Computed properties of Y3Pt4As4 (Immm)

Y3Pt4As4 was modelled from Y3Ni4As4 (Immm) by replacing Ni by Pt.

Structure relaxed by r2SCAN in our DFT code. Also run on that structure: the hybrid HSE06 (our DFT code). Relaxed separately: PBEsol (our DFT code) and the machine-learned potential PET-OMat-S.

Computing times, on virtual CPUs of a shared AMD EPYC server
Method | k-points | One run
r2SCAN (our DFT code) | 8×8×8 | 1.7 min on 2 CPUs
r2SCAN (VASP) | 8×8×8 | not given
PBEsol (our DFT code) | 8×8×8 | 2.2 min on 1 CPU
MN12-L (VASP) | 8×8×8 | not given
r2SCAN+rVV10 (our DFT code) | 8×8×8 | 57 s on 2 CPUs
HSE06 (our DFT code) | 8×8×8 | 72 s on 16 CPUs
HSEsol (our DFT code) | 8×8×8 | 66 s on 16 CPUs
PET-OMat-S | n/a | under 1 s on 1 CPU
One run is the wall time to compute the 11-atom cell from scratch, at fixed geometry with those k-points, plus any analysis of its bands, orbitals and charges, which differs between methods.

A machine-learned potential finds that this structure, once disturbed, distorts and gains at least 16 meV per atom. HSE06 tends to make a metal's bands too wide and its moments too large, so a GGA is often nearer to measurement. The density of states is a broadened average over interpolated bands, and can be 20% or more from the value at the Fermi level itself.

Property | Method and value
Formation energy (eV/atom) | r2SCAN gives −1.108, PBEsol gives −1.004, PET-OMat-S gives −0.971
Volume per atom (Å³) | r2SCAN gives 19.72, PBEsol gives 19.21, PET-OMat-S gives 20.01
Density of states within 0.4 eV of E_F (states/eV per atom) | r2SCAN gives 0.34, HSE06 gives 0.26, PBEsol gives 0.40
Highest phonon at Γ (cm⁻¹) | PBEsol gives 284, PET-OMat-S gives 263

It has no band gap in r2SCAN, and the states at the Fermi level are mainly Y d and Pt d. It has none in HSE06 or HSEsol either.

At 0 K, PBEsol finds it unstable, with imaginary vibration at the zone centre (down to 74i cm⁻¹).

Orthorhombic, Immm (No. 71), with a = 4.025 Å, b = 4.294 Å, c = 25.101 Å
Pt 4i (0, 0, 0.2620), 4j (1/2, 0, 0.0922)
As 4i (0, 0, 0.4495), 4j (1/2, 0, 0.1888)
Y 2a (0, 0, 0), 4j (0, 1/2, 0.1486)